Computed properties of Cs3CuAgI (Pmma)

Cs3CuAgI was built from Cs3Au2I (P4/mmm) by replacing Au by Cu, then making a 2 + 2 superlattice of Cu and Ag (110) planes (on the ordered crystal's own axes).

Method
We optimised the atoms and lattice with plane-wave r2SCAN in VASP, keeping the symmetry. We then ran the hybrid HSE06 (VASP) on the result. For comparison we relaxed it with PBEsol (VASP).

Computing times, on virtual CPUs of a shared Intel Xeon server
Method | k-points | One run
r2SCAN (VASP) | 3×2×2 | not given
r2SCAN (GPAW) | 3×2×2 | 69 min on 8 CPUs
PBEsol (VASP) | 3×2×2 | not given
MS0 (VASP) | 3×2×2 | not given
r2SCAN0 (VASP) | 2×1×1 | not given
HSE06 (VASP) | 2×1×1 | not given
One run is the wall time to compute the 24-atom cell from scratch, at fixed geometry with those k-points, plus any analysis of its bands, orbitals and charges, which differs between methods.

Spin-orbit coupling is left out of the properties listed below, though the crystal holds I. The formation energy's elemental references include the I2 molecule.

Structure
data_Cs3CuAgI
_symmetry_space_group_name_H-M 'Pmma'
_symmetry_Int_Tables_number 51
_cell_length_a 6.476
_cell_length_b 12.926
_cell_length_c 12.901
_cell_angle_alpha 90
_cell_angle_beta 90
_cell_angle_gamma 90
loop_
_atom_site_label
_atom_site_fract_x
_atom_site_fract_y
_atom_site_fract_z
I1 0.25 0.5 0.6284
I2 0.25 0.5 0.1215
Cs1 0.25 0 0.3787
Cs2 0.75 0 0.1352
Cs3 0.25 0.3268 0.3722
Cs4 0.75 0.3166 0.122
Ag1 0.25 0.1584 0.6203
Cu1 0.25 0.0961 0.1225

Stability
At 0 K, the machine-learned potential MACE-MPA-0 finds no imaginary vibration in a supercell of 48 atoms.

Properties
Band gap (eV): r2SCAN gives 0.21, HSE06 gives 0.10, PBEsol gives 0.00
Formation energy (eV/atom): r2SCAN gives −0.424, PBEsol gives −0.311
Volume per atom (Å³): r2SCAN gives 45.00, PBEsol gives 41.59

r2SCAN0 typically makes a semiconductor's gap 0.7 eV too wide. The hybrid r2SCAN0 in the program VASP disagrees on the band gap, giving 0.93 eV.